Relaxed structures: Pb2HfTiO6

Hydrostatic pressure was applied to Pb2HfTiO6. The atoms and the lattice relaxed at each pressure.

Pb2HfTiO6 (P4/mmm), at 3 GPa, relaxed in r2SCAN (our DFT code):
{"group": "P4/mmm", "cell": {"a": 4.033, "c": 7.981}, "sites": [["Hf", "1c", 0.5, 0.5, 0], ["O", "2e", 0, 0.5, 0.5], ["O", "2f", 0, 0.5, 0], ["O", "2h", 0.5, 0.5, 0.2614], ["Pb", "2g", 0, 0, 0.2624], ["Ti", "1d", 0.5, 0.5, 0.5]]}

Pb2HfTiO6 (P4/mmm), at 3 GPa, relaxed in PBEsol (GPAW):
{"group": "P4/mmm", "cell": {"a": 4.026, "c": 7.959}, "sites": [["Hf", "1c", 0.5, 0.5, 0], ["O", "2e", 0, 0.5, 0.5], ["O", "2f", 0, 0.5, 0], ["O", "2h", 0.5, 0.5, 0.2612], ["Pb", "2g", 0, 0, 0.2623], ["Ti", "1d", 0.5, 0.5, 0.5]]}

Pb2HfTiO6 (P4/mmm), at 6 GPa, relaxed in r2SCAN (our DFT code):
{"group": "P4/mmm", "cell": {"a": 4.013, "c": 7.943}, "sites": [["Hf", "1c", 0.5, 0.5, 0], ["O", "2e", 0, 0.5, 0.5], ["O", "2f", 0, 0.5, 0], ["O", "2h", 0.5, 0.5, 0.2612], ["Pb", "2g", 0, 0, 0.262], ["Ti", "1d", 0.5, 0.5, 0.5]]}

Pb2HfTiO6 (P4/mmm), at 6 GPa, relaxed in PBEsol (GPAW):
{"group": "P4/mmm", "cell": {"a": 4.006, "c": 7.92}, "sites": [["Hf", "1c", 0.5, 0.5, 0], ["O", "2e", 0, 0.5, 0.5], ["O", "2f", 0, 0.5, 0], ["O", "2h", 0.5, 0.5, 0.261], ["Pb", "2g", 0, 0, 0.2619], ["Ti", "1d", 0.5, 0.5, 0.5]]}

Pb2HfTiO6 (P4/mmm), at 9 GPa, relaxed in r2SCAN (our DFT code):
{"group": "P4/mmm", "cell": {"a": 3.994, "c": 7.907}, "sites": [["Hf", "1c", 0.5, 0.5, 0], ["O", "2e", 0, 0.5, 0.5], ["O", "2f", 0, 0.5, 0], ["O", "2h", 0.5, 0.5, 0.2611], ["Pb", "2g", 0, 0, 0.2616], ["Ti", "1d", 0.5, 0.5, 0.5]]}

Pb2HfTiO6 (P4/mmm), at 9 GPa, relaxed in PBEsol (GPAW):
{"group": "P4/mmm", "cell": {"a": 3.987, "c": 7.885}, "sites": [["Hf", "1c", 0.5, 0.5, 0], ["O", "2e", 0, 0.5, 0.5], ["O", "2f", 0, 0.5, 0], ["O", "2h", 0.5, 0.5, 0.2609], ["Pb", "2g", 0, 0, 0.2616], ["Ti", "1d", 0.5, 0.5, 0.5]]}
